Relaxed structures: CoC2N2S2

Sheets with different numbers of (001) layers were taken from layered CoC2N2S2, stacked as in the bulk. Each sheet stands free in vacuum, and its atoms and in-plane lattice relaxed.

CoC2N2S2 (C2/m), spin-polarized, relaxed in rev-vdW-DF2 (VASP):
{"group": "C2/m", "cell": {"a": 10.215, "b": 3.567, "c": 5.925, "beta": 107.09}, "sites": [["C", "4i", 0.2315, 0, 0.7875], ["Co", "2a", 0, 0, 0], ["N", "4i", 0.1286, 0, 0.8389], ["S", "4i", 0.1173, 0.5, 0.2597]]}

A sheet of CoC2N2S2 (C2/m), 1 layer, spin-polarized, relaxed in rev-vdW-DF2 (VASP):
7
Lattice="5.4128 0.0098 0 -1.1704 3.3518 0 0 0 15.9404" pbc="T T F"
S 4.116 1.437 6.495
C 2.581 0.901 6.762
N 1.503 0.525 7.049
Co 0 0 7.97
N 2.74 2.837 8.892
C 1.662 2.46 9.179
S 0.126 1.924 9.445

A sheet of CoC2N2S2 (C2/m), 2 layers, spin-polarized, relaxed in rev-vdW-DF2 (VASP):
14
Lattice="5.4094 0.0043 0 -1.1731 3.3595 0 0 0 21.6035" pbc="T T F"
S 4.119 1.438 6.476
C 2.584 0.902 6.748
N 1.508 0.526 7.041
Co 0.005 0.002 7.959
N 2.737 2.84 8.871
C 1.66 2.464 9.161
S 0.123 1.928 9.428
S 2.47 0.862 12.176
C 0.933 0.326 12.442
N 4.093 3.314 12.733
Co 2.588 2.788 13.645
N 1.085 2.264 14.563
C 0.009 1.888 14.856
S 3.884 1.356 15.127
